Relaxed structures: PdNiGe

The amount of Au in PdNiGe was varied, by putting it in place of one Pd atom in cells of 24 and 12 atoms. In each cell the atoms and the lattice relaxed.

PdNiGe (P4/nmm), relaxed in vdW-DF-cx (VASP):
{"group": "P4/nmm", "origin": 2, "cell": {"a": 3.601, "c": 6.243}, "sites": [["Ge", "2c", 0.25, 0.25, 0.2461], ["Ni", "2a", 0.25, 0.75, 0], ["Pd", "2c", 0.25, 0.25, 0.6404]]}

PdNiGe (P4/nmm), relaxed in r2SCAN+SOC (our DFT code):
{"group": "P4/nmm", "origin": 2, "cell": {"a": 3.611, "c": 6.209}, "sites": [["Ge", "2c", 0.25, 0.25, 0.2439], ["Ni", "2a", 0.25, 0.75, 0], ["Pd", "2c", 0.25, 0.25, 0.6398]]}

PdNiGe (P4/nmm), relaxed in HSE12s (our DFT code):
{"group": "P4/nmm", "origin": 2, "cell": {"a": 3.583, "c": 6.201}, "sites": [["Ge", "2c", 0.25, 0.25, 0.2421], ["Ni", "2a", 0.25, 0.75, 0], ["Pd", "2c", 0.25, 0.25, 0.6377]]}

Au substituting for Pd in PdNiGe (P4/nmm), 12.5% Au, relaxed in r2SCAN (our DFT code):
{"group": "I4mm", "cell": {"a": 7.287, "c": 12.365}, "sites": [["Au", "2a", 0, 0, 0.1786], ["Ge", "2a", 0, 0, 0.3797], ["Ge", "2a", 0, 0, 0.8799], ["Ge", "4b", 0, 0.5, 0.3774], ["Ge", "8c", 0.2449, 0.2449, 0.6215], ["Ni", "8d", 0, 0.2506, 0.0018], ["Ni", "8d", 0, 0.2508, 0.4981], ["Pd", "2a", 0, 0, 0.6806], ["Pd", "4b", 0, 0.5, 0.1788], ["Pd", "8c", 0.2468, 0.2468, 0.8209]]}

Au substituting for Pd in PdNiGe (P4/nmm), 12.5% Au, relaxed in PBEsol (our DFT code):
{"group": "I4mm", "cell": {"a": 7.229, "c": 12.357}, "sites": [["Au", "2a", 0, 0, 0.1782], ["Ge", "2a", 0, 0, 0.3787], ["Ge", "2a", 0, 0, 0.8792], ["Ge", "4b", 0, 0.5, 0.3764], ["Ge", "8c", 0.2448, 0.2448, 0.6224], ["Ni", "8d", 0, 0.2507, 0.0017], ["Ni", "8d", 0, 0.2508, 0.4981], ["Pd", "2a", 0, 0, 0.6807], ["Pd", "4b", 0, 0.5, 0.1787], ["Pd", "8c", 0.2473, 0.2473, 0.821]]}

Au substituting for Pd in PdNiGe (P4/nmm), 12.5% Au, relaxed in r2SCAN+SOC (our DFT code):
{"group": "I4mm", "cell": {"a": 7.286, "c": 12.361}, "sites": [["Au", "2a", 0, 0, 0.1784], ["Ge", "2a", 0, 0, 0.3795], ["Ge", "2a", 0, 0, 0.8798], ["Ge", "4b", 0, 0.5, 0.3774], ["Ge", "8c", 0.2451, 0.2451, 0.6216], ["Ni", "8d", 0, 0.2505, 0.0018], ["Ni", "8d", 0, 0.2508, 0.4982], ["Pd", "2a", 0, 0, 0.6804], ["Pd", "4b", 0, 0.5, 0.1788], ["Pd", "8c", 0.2469, 0.2469, 0.8209]]}

Au substituting for Pd in PdNiGe (P4/nmm), 12.5% Au, relaxed in HSE06 (our DFT code):
{"group": "I4mm", "cell": {"a": 7.247, "c": 12.397}, "sites": [["Au", "2a", 0, 0, 0.1794], ["Ge", "2a", 0, 0, 0.381], ["Ge", "2a", 0, 0, 0.8802], ["Ge", "4b", 0, 0.5, 0.3781], ["Ge", "8c", 0.2447, 0.2447, 0.6209], ["Ni", "8d", 0, 0.2504, 0.0017], ["Ni", "8d", 0, 0.251, 0.4984], ["Pd", "2a", 0, 0, 0.6821], ["Pd", "4b", 0, 0.5, 0.1802], ["Pd", "8c", 0.2483, 0.2483, 0.8192]]}

Au substituting for Pd in PdNiGe (P4/nmm), 12.5% Au, relaxed in HSE12s (our DFT code):
{"group": "I4mm", "cell": {"a": 7.221, "c": 12.386}, "sites": [["Au", "2a", 0, 0, 0.1794], ["Ge", "2a", 0, 0, 0.3813], ["Ge", "2a", 0, 0, 0.8806], ["Ge", "4b", 0, 0.5, 0.3786], ["Ge", "8c", 0.2446, 0.2446, 0.6204], ["Ni", "8d", 0, 0.2504, 0.0017], ["Ni", "8d", 0, 0.2509, 0.4984], ["Pd", "2a", 0, 0, 0.6823], ["Pd", "4b", 0, 0.5, 0.1805], ["Pd", "8c", 0.2482, 0.2482, 0.819]]}

Au substituting for Pd in PdNiGe (P4/nmm), 25% Au, relaxed in r2SCAN (our DFT code):
12
Lattice="-3.6826 3.6826 0 -3.6826 -3.6826 0 0 -3.6826 6.1375" pbc="T T T"
Ge -3.683 -1.841 1.492
Ge -3.683 1.841 1.492
Au -5.524 0 2.193
Pd -1.841 0 2.158
Pd -3.683 -5.524 3.967
Pd -3.683 -1.841 3.967
Ge -5.524 -3.683 4.602
Ge -1.841 -3.683 4.692
Ni -5.524 -5.511 6.134
Ni -7.352 -3.683 6.134
Ni -3.696 -3.683 6.134
Ni -5.524 -1.854 6.134

Au substituting for Pd in PdNiGe (P4/nmm), 25% Au, relaxed in PBEsol (our DFT code):
12
Lattice="-3.6523 3.6523 0 -3.6523 -3.6523 0 0 -3.6523 6.134" pbc="T T T"
Ge -3.652 -1.826 1.503
Ge -3.652 1.826 1.503
Au -5.478 0 2.188
Pd -1.826 0 2.157
Pd -3.652 -5.478 3.966
Pd -3.652 -1.826 3.966
Ge -5.478 -3.652 4.591
Ge -1.826 -3.652 4.675
Ni -5.478 -5.467 6.131
Ni -7.293 -3.652 6.131
Ni -3.664 -3.652 6.131
Ni -5.478 -1.838 6.131

Au substituting for Pd in PdNiGe (P4/nmm), 25% Au, relaxed in vdW-DF-cx (VASP):
12
Lattice="-3.6726 3.6726 0 -3.6726 -3.6726 0 0 -3.6726 6.1693" pbc="T T T"
Ge -3.673 -1.836 1.517
Ge -3.673 1.836 1.517
Au -5.509 0 2.196
Pd -1.836 0 2.163
Pd -3.673 -5.509 3.995
Pd -3.673 -1.836 3.995
Ge -5.509 -3.673 4.611
Ge -1.836 -3.673 4.7
Ni -5.509 -5.497 6.165
Ni -7.333 -3.673 6.165
Ni -3.685 -3.673 6.165
Ni -5.509 -1.849 6.165

Au substituting for Pd in PdNiGe (P4/nmm), 25% Au, relaxed in r2SCAN+SOC (our DFT code):
12
Lattice="-3.6816 3.6816 0 -3.6816 -3.6816 0 0 -3.6816 6.1341" pbc="T T T"
Ge -3.682 -1.841 1.493
Ge -3.682 1.841 1.493
Au -5.522 0 2.188
Pd -1.841 0 2.157
Pd -3.682 -5.522 3.966
Pd -3.682 -1.841 3.966
Ge -5.522 -3.682 4.6
Ge -1.841 -3.682 4.685
Ni -5.522 -5.51 6.132
Ni -7.351 -3.682 6.132
Ni -3.694 -3.682 6.132
Ni -5.522 -1.853 6.132

Au substituting for Pd in PdNiGe (P4/nmm), 25% Au, relaxed in HSE06 (our DFT code):
12
Lattice="-3.6629 3.6629 0 -3.6629 -3.6629 0 0 -3.6629 6.1582" pbc="T T T"
Ni -5.494 -1.819 0
Ni -7.313 0 0
Ni -3.676 0 0
Ni -5.494 1.819 0
Ge -3.663 -1.831 1.486
Ge -3.663 1.831 1.486
Au -5.494 0 2.213
Pd -1.831 0 2.187
Pd -3.663 -5.494 3.956
Pd -3.663 -1.831 3.956
Ge -5.494 -3.663 4.628
Ge -1.831 -3.663 4.721

Au substituting for Pd in PdNiGe (P4/nmm), 25% Au, relaxed in HSE12s (our DFT code):
12
Lattice="-3.6502 3.6502 0 -3.6502 -3.6502 0 0 -3.6502 6.1524" pbc="T T T"
Ni -5.475 -1.812 0.001
Ni -7.287 0 0.001
Ni -3.663 0 0.001
Ni -5.475 1.812 0.001
Ge -3.65 -1.825 1.477
Ge -3.65 1.825 1.477
Au -5.475 0 2.218
Pd -1.825 0 2.192
Pd -3.65 -5.475 3.943
Pd -3.65 -1.825 3.943
Ge -5.475 -3.65 4.631
Ge -1.825 -3.65 4.727
